Relaxed structures: SnGeSi

The amount of As in SnGeSi was varied, by putting it in place of one Ge atom (site 4 of 4) in cells of 36 and 12 atoms. In each cell the atoms and the lattice relaxed.

As substituting for Ge (site 4 of 4) in SnGeSi (P3m1), 8.33% As, spin-polarized, relaxed in PBEsol (VASP):
{"group": "P31m", "cell": {"a": 7.192, "c": 20.497}, "sites": [["As", "1a", 0, 0, 0.1925], ["Ge", "1a", 0, 0, 0.5186], ["Ge", "2b", "1/3", "2/3", 0.1955], ["Ge", "2b", "1/3", "2/3", 0.5169], ["Ge", "3c", 0, 0.6597, 0.156], ["Ge", "3c", 0, 0.6659, 0.8082], ["Si", "1a", 0, 0, 0.3112], ["Si", "1a", 0, 0, 0.6353], ["Si", "2b", "1/3", "2/3", 0.3128], ["Si", "2b", "1/3", "2/3", 0.6339], ["Si", "3c", 0, 0.6672, 0.3411], ["Si", "3c", 0, 0.6673, 0.0382], ["Sn", "1a", 0, 0, 0.8555], ["Sn", "1a", 0, 0, 0.9934], ["Sn", "2b", "1/3", "2/3", 0.8564], ["Sn", "2b", "1/3", "2/3", 0.9942], ["Sn", "3c", 0, 0.6658, 0.6797], ["Sn", "3c", 0, 0.6685, 0.4683]]}

As substituting for Ge (site 4 of 4) in SnGeSi (P3m1), 25% As, relaxed in PBEsol (VASP):
12
Lattice="4.2043 0 0 -2.1021 -3.641 0 0 0 -20.1207" pbc="T T T"
Sn 2.102 -1.214 -20.079
Sn 2.102 -1.214 -17.248
Ge 0 -2.427 -16.3
Sn 0 -2.427 -13.652
Si 2.102 -1.214 -12.756
Ge 2.102 -1.214 -10.348
Sn 0 -2.427 -9.377
Si 0 -2.427 -6.761
Si 2.102 -1.214 -6.25
As 2.102 -1.214 -3.871
Ge 0 -2.427 -3.254
Si 0 -2.427 -0.829
